Triclinic CuAgHgGeSe3Te from first principles

This crystal was built from Ag2HgGeSe3Te (Cm) by replacing 50% of the Ag by Cu in an ordered pattern.

r2SCAN: meta-GGA DFT, gave the structure
PBEsol: plane-wave DFT, relaxed for itself
PET-OMAD-S: machine-learned potential, relaxed for itself
HSE06: hybrid DFT, relaxed for itself

Computing times, on virtual CPUs of a shared AMD EPYC server
Method | k-points | One run
r2SCAN | 7×7×6 | 3.2 min on 2 CPUs
PBEsol | 7×7×6 | 4.2 min on 1 CPU
r2SCAN+SOC | 7×7×6 | 2.8 min on 8 CPUs
HSE06 | 7×7×6 | 2 min on 12 CPUs
HISS | 7×7×6 | 2 min on 12 CPUs
PET-OMAD-S | n/a | under 1 s on 1 CPU
One run is the wall time to compute the 8-atom cell from scratch, at fixed geometry with those k-points, plus any analysis of its bands, orbitals and charges, which differs between methods.

The density of states is a broadened average over interpolated bands, and can be 20% or more from the value at the Fermi level itself.

The crystal is triclinic, P1 (No. 1), with a = 5.997 Å, b = 6.049 Å, c = 7.120 Å, α = 114.1°, β = 114.8°, γ = 90.5°. Its sites are Ge (0.503, 0.977, 0.478); Se (0.838, 0.865, 0.733), (0.610, 0.077, 0.227), (0.123, 0.656, 0.229); Cu (0.760, 0.767, 0.998); Ag (0.227, 0.239, 0.002); Te (0.422, 0.367, 0.762); Hg (0.999, 0.488, 0.487).

Method | Formation energy (eV/atom) | Volume per atom (Å³) | Bulk modulus (GPa) | Density of states within 0.4 eV of E_F (states/eV per atom)
r2SCAN | −0.233 | 26.13 | n/a | 0.13
PBEsol | −0.164 | 25.46 | n/a | 0.16
PET-OMAD-S | −0.162 | 25.45 | 52 | n/a
HSE06 | −0.291 | 26.33 | n/a | n/a

It has no band gap in r2SCAN.

At 0 K, r2SCAN finds no imaginary vibration at the zone centre.